Relaxed structures: PdNiSi2

In PdNiSi2, every Si atom was replaced by Ge or Sn. Each began in the structure of PdNiSi2, and the atoms and the lattice relaxed within its symmetry.

PdNiGe2 (P4mm), relaxed in r2SCAN (VASP):
{"group": "P4mm", "cell": {"a": 3.403, "c": 4.981}, "sites": [["Ge", "1a", 0, 0, 0.1694], ["Ge", "1b", 0.5, 0.5, 0.8422], ["Ni", "1b", 0.5, 0.5, 0.332], ["Pd", "1a", 0, 0, 0.6565]]}

PdNiGe2 (P4mm), relaxed in PBEsol (VASP):
{"group": "P4mm", "cell": {"a": 3.367, "c": 4.995}, "sites": [["Ge", "1a", 0, 0, 0.1687], ["Ge", "1b", 0.5, 0.5, 0.8428], ["Ni", "1b", 0.5, 0.5, 0.3346], ["Pd", "1a", 0, 0, 0.6539]]}

PdNiSn2 (P4mm), relaxed in PBEsol (VASP):
{"group": "P4mm", "cell": {"a": 3.617, "c": 5.358}, "sites": [["Ni", "1b", 0.5, 0.5, 0.3356], ["Pd", "1a", 0, 0, 0.658], ["Sn", "1a", 0, 0, 0.1768], ["Sn", "1b", 0.5, 0.5, 0.8295]]}

PdNiGe2 (P4mm), held on the lattice of PdNiSi2, relaxed in r2SCAN (VASP):
{"group": "P4mm", "cell": {"a": 3.242, "c": 4.885}, "sites": [["Ge", "1a", 0, 0, 0.1644], ["Ge", "1b", 0.5, 0.5, 0.8494], ["Ni", "1b", 0.5, 0.5, 0.3357], ["Pd", "1a", 0, 0, 0.6505]]}

PdNiGe2 (P4mm), held on the lattice of PdNiSi2, relaxed in PBEsol (VASP):
{"group": "P4mm", "cell": {"a": 3.222, "c": 4.893}, "sites": [["Ge", "1a", 0, 0, 0.1643], ["Ge", "1b", 0.5, 0.5, 0.8493], ["Ni", "1b", 0.5, 0.5, 0.3374], ["Pd", "1a", 0, 0, 0.6491]]}
